Relaxed structures: PdSb

In PdSb, one Pd atom in 16 was replaced by Zn or Pt. All runs used one cell of 32 atoms, in which the atoms and the lattice relaxed.

Zn substituting for Pd in PdSb (P63/mmc), 1 in 16, relaxed in PBEsol (Quantum ESPRESSO):
{"group": "P-3m1", "cell": {"a": 8.233, "c": 11.044}, "sites": [["Pd", "1b", 0, 0, 0.5], ["Pd", "2c", 0, 0, 0.2382], ["Pd", "3e", 0, 0.5, 0], ["Pd", "3f", 0, 0.5, 0.5], ["Pd", "6i", 0.0017, 0.5008, 0.2515], ["Sb", "2d", "1/3", "2/3", 0.3773], ["Sb", "2d", "1/3", "2/3", 0.8725], ["Sb", "6i", 0.1649, 0.3299, 0.6265], ["Sb", "6i", 0.1711, 0.3422, 0.1262], ["Zn", "1a", 0, 0, 0]]}

Pt substituting for Pd in PdSb (P63/mmc), 1 in 16, relaxed in PBEsol (Quantum ESPRESSO):
{"group": "P-3m1", "cell": {"a": 8.18, "c": 11.151}, "sites": [["Pd", "1b", 0, 0, 0.5], ["Pd", "2c", 0, 0, 0.2514], ["Pd", "3e", 0, 0.5, 0], ["Pd", "3f", 0, 0.5, 0.5], ["Pd", "6i", 0.0021, 0.501, 0.7503], ["Pt", "1a", 0, 0, 0], ["Sb", "2d", "1/3", "2/3", 0.3751], ["Sb", "2d", "1/3", "2/3", 0.8759], ["Sb", "6i", 0.1666, 0.3332, 0.1247], ["Sb", "6i", 0.167, 0.3339, 0.6247]]}
